Relaxed structures: WN

The crystal structure of WN was changed from Cm to Pnma, wurtzite or NiAs type. The composition was held, and the atoms and the lattice relaxed within each structure's symmetry.

WN (Cm), relaxed in r2SCAN (our DFT code):
{"group": "Cm", "cell": {"a": 7.155, "b": 2.913, "c": 4.268, "beta": 101.78}, "sites": [["N", "2a", 0.0581, 0, 0.5239], ["N", "2a", 0.2267, 0.5, 0.1068], ["W", "2a", 0.3468, 0, 0.452], ["W", "2a", 0.4995, 0.5, 0.9995]]}

WN (Cm), relaxed in PBEsol (our DFT code):
{"group": "Cm", "cell": {"a": 7.119, "b": 2.902, "c": 4.25, "beta": 101.54}, "sites": [["N", "2a", 0.0581, 0, 0.5243], ["N", "2a", 0.2264, 0.5, 0.105], ["W", "2a", 0.0007, 0, 0.0007], ["W", "2a", 0.3459, 0, 0.4521]]}

WN (Cm), relaxed in optB86b-vdW (VASP):
{"group": "Cm", "cell": {"a": 7.177, "b": 2.916, "c": 4.278, "beta": 101.68}, "sites": [["N", "2a", 0.0589, 0, 0.5251], ["N", "2a", 0.2262, 0.5, 0.1044], ["W", "2a", 0.3462, 0, 0.4527], ["W", "2a", 0.4998, 0.5, 0.9999]]}

WN (Cm), relaxed in TPSS (VASP):
{"group": "Cm", "cell": {"a": 7.195, "b": 2.908, "c": 4.267, "beta": 101.77}, "sites": [["N", "2a", 0.0594, 0, 0.5256], ["N", "2a", 0.2257, 0.5, 0.1032], ["W", "2a", 0.3463, 0, 0.4527], ["W", "2a", 0.4996, 0.5, 0.0005]]}

WN (Pnma), relaxed in optB86b-vdW (VASP):
{"group": "Pnma", "cell": {"a": 5.778, "b": 2.844, "c": 4.956}, "sites": [["N", "4c", 0.2366, 0.75, 0.4172], ["W", "4c", 0.0005, 0.25, 0.2349]]}

WN (P63mc), relaxed in optB86b-vdW (VASP):
{"group": "P6_3mc", "cell": {"a": 2.899, "c": 6.467}, "sites": [["N", "2b", "1/3", "2/3", 0.3427], ["W", "2b", "1/3", "2/3", 0.0333]]}

WN (P63mc), relaxed in TPSS (VASP):
{"group": "P6_3mc", "cell": {"a": 2.889, "c": 6.498}, "sites": [["N", "2b", "1/3", "2/3", 0.3423], ["W", "2b", "1/3", "2/3", 0.0337]]}

WN (P63/mmc), relaxed in r2SCAN (our DFT code):
{"group": "P6_3/mmc", "cell": {"a": 2.833, "c": 5.784}, "sites": [["N", "2c", "1/3", "2/3", 0.25], ["W", "2a", 0, 0, 0]]}

WN (P63/mmc), relaxed in optB86b-vdW (VASP):
{"group": "P6_3/mmc", "cell": {"a": 2.843, "c": 5.792}, "sites": [["N", "2c", "1/3", "2/3", 0.25], ["W", "2a", 0, 0, 0]]}

WN (P63/mmc), relaxed in TPSS (VASP):
{"group": "P6_3/mmc", "cell": {"a": 2.836, "c": 5.802}, "sites": [["N", "2c", "1/3", "2/3", 0.25], ["W", "2a", 0, 0, 0]]}
